Trigonal Ag3HfF7 from first principles

Ag3HfF7 was modelled from Ag3TiF7 (R3m) by replacing Ti by Hf.

VASP relaxed the cell in r2SCAN, with PBE PAW potentials (F, Ag, Hf_pv), a 520 eV cutoff, Gaussian smearing of 0.02 eV. That geometry also served for the hybrid HSE06 (VASP). A copy was also relaxed with PBEsol (GPAW).

Computing times, on virtual CPUs of a shared Intel Xeon server
Method | k-points | One run
r2SCAN (VASP) | 5×5×5 | not given
PBEsol (GPAW) | 5×5×5 | 1.8 min on 2 CPUs
revTPSS (VASP) | 5×5×5 | not given
r2SCANh (VASP) | 3×3×3 | not given
HSE06 (VASP) | 3×3×3 | not given
HSE06+BSE (VASP) | 5×5×5 | not given
One run is the wall time to compute the 11-atom cell from scratch, at fixed geometry with those k-points, plus any analysis of its bands, orbitals and charges, which differs between methods. Semilocal runs correct the energies, forces and stresses of HSE06 (VASP) for a coarse k-mesh, and a single run's time leaves them out. The time of a method with +BSE in its name includes its semilocal bands and screening, but not the run whose gap it borrows.

Optical values are for the mean permittivity over polarisations, from direct transitions, broadened by 0.1 eV or more, and lack excitons, local fields and phonons. They have a k-mesh of their own (8×8×8), which can leave them a few per cent off. For HSE06 they come from the transitions of r2SCAN, all moved by the difference between the direct gaps, which can jump by a few tenths of an eV where that gap changes its k-point or its bands. The onset of absorption is not the band gap. In tests on known crystals, it was typically 23% too low in PBEsol and 8% too low in r2SCAN, but 9% too high with the hybrid HSE06. In tests on transparent crystals, the index at 589 nm was typically 11% too high in PBEsol and 6% too high in r2SCAN, and 3 or 4% off with the hybrid HSE06. The HSE06 k-mesh is coarse, which can put its gap about 0.05 eV off.

The crystal is trigonal (R3m). Its primitive cell in fractional coordinates:
a, b, c = 5.362, 5.362, 5.362 Å; α, β, γ = 86.23°, 86.23°, 86.23°
F 0.4183 0.4183 0.4183
F 0.8834 0.5162 0.8834
F 0.8834 0.8834 0.5162
F 0.5162 0.8834 0.8834
F 0.4183 0.885 0.4183
F 0.4183 0.4183 0.885
F 0.885 0.4183 0.4183
Hf 0.6223 0.6223 0.6223
Ag 0.139 0.7235 0.139
Ag 0.139 0.139 0.7235
Ag 0.7235 0.139 0.139

Hf has 7 F at 2.02 to 2.07 Å.

At 0 K, the machine-learned potential PET-MAD-S 1.6 finds no imaginary vibration at the zone centre.

Property | Method and value
Band gap (eV) | r2SCAN gives 1.78, HSE06 gives 3.25, PBEsol gives 1.20
Formation energy (eV/atom) | r2SCAN gives −2.539, PBEsol gives −2.174
Volume per atom (Å³) | r2SCAN gives 13.93, PBEsol gives 13.81
Onset of strong absorption (10 per μm), in eV | r2SCAN gives 3.33, HSE06 gives 4.46, PBEsol gives 2.80
Reflectance at 589 nm (%) | r2SCAN gives 8.9, HSE06 gives 6.3, PBEsol gives 11.0
Refractive index at 589 nm | r2SCAN gives 1.85, HSE06 gives 1.67, PBEsol gives 1.97

In r2SCAN the gap is indirect; the valence edge is mainly Ag d. Excitons were added by the Bethe-Salpeter equation (HSE06+BSE, in VASP), on r2SCAN bands moved rigidly to the gap of HSE06. In tests, such excitons' binding energies lay 10 to 90% above those of published calculations. The ions are held still. In a polar crystal their screening weakens the real binding, at times severalfold if it is well under 1 eV. HSE06's gap is often 1 to 3 eV too narrow in a wide-gap crystal, and about 1 eV in a thin film, which puts the excitons too low by as much, and an index up to 15% too high. In HSE06+BSE, the lowest direct exciton's binding energy is 1.39 eV and the lowest bright exciton's energy is 2.41 eV. The binding energy counts from the smallest direct gap, and that exciton is dark or weak.